Tetragonal Mg2PbGeBi4 from first principles

Mg2PbGeBi4 was built from Cd2SnGeAs4 (I-4) by replacing Cd by Mg, then replacing Sn by Pb, then replacing As by Bi.

Method
We optimised the atoms and lattice with plane-wave r2SCAN in our DFT code, keeping the symmetry. For comparison we relaxed it with PBEsol (our DFT code), the machine-learned potential MACE-MPA-0 and SCAN+rVV10 (VASP).

Computing times, on virtual CPUs of a shared AMD EPYC server
Method | k-points | One run
r2SCAN (our DFT code) | 9×9×9 | 2.4 min on 2 CPUs
PBEsol (our DFT code) | 9×9×9 | 3 min on 1 CPU
SCAN+rVV10 (VASP) | 9×9×9 | not given
r2SCAN+D3(BJ) (VASP) | 9×9×9 | not given
HSE06 (our DFT code) | 9×9×9 | 90 s on 16 CPUs
MACE-MPA-0 | n/a | under 1 s on 1 CPU
One run is the wall time to compute the 8-atom cell from scratch, at fixed geometry with those k-points, plus any analysis of its bands, orbitals and charges, which differs between methods.

SCAN+rVV10 is the meta-GGA SCAN with nonlocal correlation for dispersion forces. The density of states is a broadened average over interpolated bands, and can be 20% or more from the value at the Fermi level itself.

Structure
{"space_group": "I-4 (No. 82)", "abc_angstrom": [6.686, 6.686, 13.176], "angles": [90, 90, 90], "sites": [["Ge", "2c", 0, 0.5, 0.25], ["Bi", "8g", 0.2485, 0.2688, 0.3677], ["Mg", "2a", 0, 0, 0], ["Mg", "2d", 0.5, 0, 0.25], ["Pb", "2b", 0, 0, 0.5]]}

Stability
At 0 K, r2SCAN finds no imaginary vibration at the zone centre, though MACE-MPA-0 finds a vibration that is very soft or unstable. In r2SCAN it is unstable against its elements.

Properties
Method | Formation energy (eV/atom) | Volume per atom (Å³) | Density of states at E_F (states/eV per atom) | Highest phonon at Γ (cm⁻¹)
r2SCAN | 0.021 | 36.81 | 0.05 | 244
PBEsol | 0.115 | 36.39 | 0.10 | 238
MACE-MPA-0 | 0.126 | 38.02 | n/a | 244
SCAN+rVV10 | 0.070 | 35.80 | 0.08 | n/a

It has no band gap in r2SCAN, and the states at the Fermi level are mainly Bi p. Local-orbital BLYP in the program SIESTA disagrees on the volume per atom, giving 40.95 Å³.